Tetragonal ScMnAsO from first principles

The starting structure is a calculated one from the Open Quantum Materials Database.

Method
PBEsol: plane-wave DFT (our DFT code), gave the structure
HSE06: hybrid DFT (our DFT code), relaxed for itself
r2SCAN+SOC: meta-GGA DFT (VASP), at the PBEsol geometry

Computing times, on virtual CPUs of a shared AMD EPYC server
Method | k-points | One run
PBEsol (our DFT code) | 10×10×5 | 62 s on 1 CPU
r2SCAN+SOC (VASP) | 10×10×5 | not given
r2SCAN (our DFT code) | 10×10×5 | 50 s on 1 CPU
HSE12 (our DFT code) | 8×8×4 | 70 s on 8 CPUs
HSE06 (our DFT code) | 8×8×4 | 63 s on 8 CPUs
PBEsol+DMFT (w2dynamics) | 12×12×6 | not given
One run is the wall time to compute the 8-atom cell from scratch, at fixed geometry with those k-points, plus any analysis of its bands, orbitals and charges, which differs between methods. DMFT's k-points and times are for primitive cells, which can have fewer atoms, and one run covers its bands and all the iterations of its loop.

The formation energy's elemental references include antiferromagnetic fcc Mn. HSE06 tends to make a metal's bands too wide and its moments too large, so a GGA is often nearer to measurement. The density of states is a broadened average over interpolated bands, and can be 20% or more from the value at the Fermi level itself. Bulk ScMnAsO was computed with parallel spins. At its relaxed geometry under PBEsol, the lower of two antiparallel starts ends within 15 meV per magnetic atom, so the true order is left open.

Structure
The crystal is tetragonal (P4/nmm). Its primitive cell in POSCAR format:
ScMnAsO
1.0
3.6682 0 0
0 3.6682 0
0 0 8.1281
O Sc Mn As
2 2 2 2
Direct
0 0 0.5
0.5 0.5 0.5
0.5 0 0.3774
0 0.5 0.6226
0 0 0
0.5 0.5 0
0.5 0 0.8174
0 0.5 0.1826

Properties
Formation energy (eV/atom): PBEsol gives −1.747
Spin moment per atom (μB): PBEsol gives 0.38, HSE06 gives 1.18, r2SCAN+SOC gives 0.47
Volume per atom (Å³): PBEsol gives 13.67
Bulk modulus (GPa): PBEsol gives 117
Density of states at E_F (states/eV per atom): PBEsol gives 0.34, HSE06 gives 0.14, r2SCAN+SOC gives 0.43

It has no band gap in PBEsol, and the states at the Fermi level are mainly Mn d. It has none in HSE12 or HSE06 either. r2SCAN-L in the program VASP has no result, as it failed a test of convergence. The hybrid HSE06 in the program VASP has no result, as it failed a test of convergence. Dynamical mean-field theory (PBEsol+DMFT in w2dynamics; U = 6.8 eV and J = 0.76 eV on Mn d; a static U of 2 eV on As p and 8 eV on O p) describes the paramagnet at 600 K. Such results depend on U and J, and some true Mott insulators stay metals. The paramagnet is a bad metal, in which d electrons of Mn scatter too strongly to form quasiparticles, so it has no mass enhancement. It has unscreened d moments of up to 2.0 μB.

Stability
At 0 K, PBEsol finds no imaginary vibration at the zone centre, though the machine-learned potential PET-OMat-S finds it unstable, with imaginary vibration in a supercell of 32 atoms (down to 1418i cm⁻¹).